Relaxed structures: CdGa2GeO6

Films of CdGa2GeO6 with (001) faces were cut to different thicknesses. Each has the bulk's composition, and bare surfaces. Indices refer to the conventional cell of the ordered crystal (C2/c). The in-plane lattice was held at the bulk's, and all atoms relaxed.

CdGa2GeO6 (C2/c), relaxed in PBEsol (VASP):
{"group": "C2/c", "cell": {"a": 9.063, "b": 10.755, "c": 5.808, "beta": 115.28}, "sites": [["Cd", "4e", 0, 0.1056, 0.75], ["Ga", "8f", 0.1335, 0.4213, 0.6696], ["Ge", "4e", 0, 0.1899, 0.25], ["O", "8f", 0.1052, 0.2547, 0.5541], ["O", "8f", 0.1197, 0.4368, 0.9794], ["O", "8f", 0.1269, 0.0828, 0.1809]]}

The (001) surface of CdGa2GeO6 (C2/c), 5.2 Å film, relaxed in r2SCAN (VASP):
20
Lattice="7.0368 -0.0147 0 -1.2118 6.9317 0 0 0 18.035" pbc="T T F"
O 5.119 0.755 6.817
O 0.669 2.814 7.037
O 3.831 4.806 7.406
O 1.429 5.51 7.476
Cd -0.85 4.883 7.559
Ge 3.037 6.407 7.639
Ga 2.133 3.73 7.706
Ga 6.508 1.58 7.831
O 0.149 0.029 8.62
O 5.633 3.002 8.748
O 4.04 0.114 9.287
O 2.488 3.101 9.415
Ga 3.165 1.536 10.204
Ga -0.709 6.332 10.329
Ge 5.424 3.64 10.396
Cd 2.274 5.179 10.476
O -0.005 4.552 10.559
O 4.63 5.241 10.629
O 1.967 0.316 10.998
O 4.554 2.361 11.218

The (001) surface of CdGa2GeO6 (C2/c), 5.2 Å film, relaxed in PBEsol (VASP):
20
Lattice="7.033 0.0015 0 -1.1952 6.9307 0 0 0 18.035" pbc="T T F"
O 5.13 0.77 6.789
O 0.637 2.864 7.069
O 3.852 4.809 7.399
O 1.449 5.532 7.507
Cd 6.195 4.843 7.574
Ge 3.077 6.42 7.636
Ga 2.128 3.754 7.738
Ga 6.492 1.592 7.837
O 0.151 0.016 8.596
O 5.578 2.989 8.749
O 4.097 0.149 9.287
O 2.491 3.121 9.439
Ga 3.183 1.547 10.198
Ga -0.681 6.314 10.297
Ge 5.403 3.649 10.399
O -0.002 4.536 10.528
Cd 2.285 5.226 10.461
O 4.628 5.26 10.637
O 2.005 0.273 10.966
O 4.545 2.369 11.246

The (001) surface of CdGa2GeO6 (C2/c), 7.9 Å film, relaxed in r2SCAN (VASP):
30
Lattice="7.0368 -0.0147 0 -1.2118 6.9317 0 0 0 20.66" pbc="T T F"
O 0.984 2.415 6.755
O 5.694 0.119 7.143
O 1.32 5.567 7.095
Ga 1.845 3.778 7.602
Ge 2.883 6.377 7.7
Ga -0.139 1.468 7.865
O 3.566 4.718 7.934
Cd 6.006 5.292 7.869
O 5.819 2.675 8.677
O 0.879 0.427 9.1
O 3.644 0.289 9.173
O 1.651 3.306 9.362
Ga 2.377 1.647 9.821
O 5.645 4.884 10.012
Ge 5.517 3.131 10.33
Cd 3.177 5.102 10.33
O 3.812 2.707 10.648
Ga -0.591 6.493 10.839
O 4.687 6.911 11.298
O 0.962 5.475 11.487
O 1.568 1.245 11.56
O 6.018 2.911 11.983
O 3.622 4.784 12.726
Ga 0.369 2.071 12.795
Cd 3.471 2.282 12.791
Ge 1.871 5.174 12.96
Ga 4.255 6.64 13.058
O 1.479 3.485 13.517
O 2.403 6.853 13.565
O 6.663 0.789 13.905

The (001) surface of CdGa2GeO6 (C2/c), 7.9 Å film, relaxed in PBEsol (VASP):
30
Lattice="7.033 0.0015 0 -1.1952 6.9307 0 0 0 20.66" pbc="T T F"
O 0.982 2.41 6.761
O 1.316 5.564 7.099
O 5.706 0.109 7.154
Ga 1.828 3.777 7.614
Ge 2.895 6.371 7.715
Ga -0.139 1.469 7.877
O 3.567 4.706 7.938
Cd 6.025 5.336 7.873
O 5.799 2.685 8.669
O 0.889 0.426 9.102
O 3.656 0.301 9.187
O 1.645 3.31 9.377
Ga 2.381 1.652 9.819
O 5.65 4.903 9.999
Ge 5.525 3.142 10.33
Cd 3.197 5.102 10.33
O 3.811 2.719 10.661
Ga -0.575 6.492 10.841
O 5.894 0.005 11.283
O 0.973 5.465 11.473
O 1.574 1.24 11.558
O 6.021 2.949 11.991
O 3.65 4.805 12.722
Ga 0.372 2.076 12.783
Cd 3.447 2.276 12.787
Ge 1.895 5.184 12.945
Ga 4.27 6.676 13.046
O 1.511 3.478 13.506
O 2.422 6.878 13.561
O 6.668 0.812 13.899

The (001) surface of CdGa2GeO6 (C2/c), 10.5 Å film, relaxed in r2SCAN (VASP):
40
Lattice="7.0368 -0.0147 0 -1.2118 6.9317 0 0 0 23.2849" pbc="T T F"
O 0.686 2.582 6.772
O 5.094 0.801 6.91
O 1.287 5.532 7.123
Ga 1.915 3.757 7.431
O 3.697 4.884 7.458
Ge 2.828 6.465 7.51
Ga 6.631 1.501 7.822
Cd 5.922 4.96 7.901
O 0.197 0.057 8.816
O 6.208 2.944 9.004
O 2.328 3.14 9.11
O 3.63 0.093 9.161
Ga 2.877 1.604 9.97
Cd 2.798 5.035 10.174
O 5.025 4.941 10.378
Ge 5.664 3.302 10.639
Ga -0.818 6.491 10.649
O 4.202 2.36 11.008
O 0.485 5.114 11.045
O 1.578 1.018 11.119
O 6.501 0.205 12.166
O 6.381 3.04 12.24
O 2.665 5.794 12.277
Ga 0.648 1.678 12.636
Ge 1.203 4.852 12.646
O 1.842 3.213 12.907
Cd 4.068 3.12 13.111
Ga 3.99 6.55 13.315
O 4.449 1.129 14.123
O 4.539 5.014 14.175
O 0.659 5.211 14.281
O 0.844 1.18 14.468
Cd 0.945 3.195 15.384
Ga 0.236 6.653 15.463
Ge 4.038 1.689 15.775
O 3.17 3.27 15.827
Ga 4.952 4.397 15.854
O 5.58 2.622 16.162
O 2.985 0.421 16.375
O -0.856 5.587 16.513

The (001) surface of CdGa2GeO6 (C2/c), 10.5 Å film, relaxed in PBEsol (VASP):
40
Lattice="7.033 0.0015 0 -1.1952 6.9307 0 0 0 23.2849" pbc="T T F"
O 0.681 2.587 6.777
O 5.089 0.829 6.915
O 1.31 5.538 7.133
Ga 1.896 3.762 7.46
O 3.726 4.892 7.468
Ge 2.86 6.473 7.526
Ga 6.622 1.525 7.829
Cd 5.919 4.981 7.919
O 0.199 0.06 8.812
O 6.238 2.987 9.011
O 2.347 3.155 9.131
O 3.637 0.106 9.182
Ga 2.9 1.621 9.991
Cd 2.801 5.049 10.176
O 5.015 4.976 10.389
Ga -0.806 6.502 10.643
Ge 5.694 3.348 10.653
O 4.243 2.364 11.019
O 0.477 5.087 11.014
O 1.584 1.016 11.12
O 6.493 0.226 12.165
O 6.405 3.085 12.27
O 2.639 5.808 12.266
Ga 0.655 1.669 12.642
Ge 1.188 4.824 12.632
O 1.867 3.196 12.896
Cd 4.081 3.123 13.109
Ga 3.982 6.551 13.294
O 4.44 1.136 14.103
O 4.535 5.017 14.154
O 0.644 5.185 14.274
O 0.845 1.18 14.473
Cd 0.962 3.191 15.366
Ga 0.26 6.647 15.455
Ge 4.022 1.699 15.759
O 3.155 3.28 15.817
Ga 4.986 4.41 15.825
O 5.572 2.634 16.152
O 2.988 0.412 16.369
O -0.832 5.583 16.508
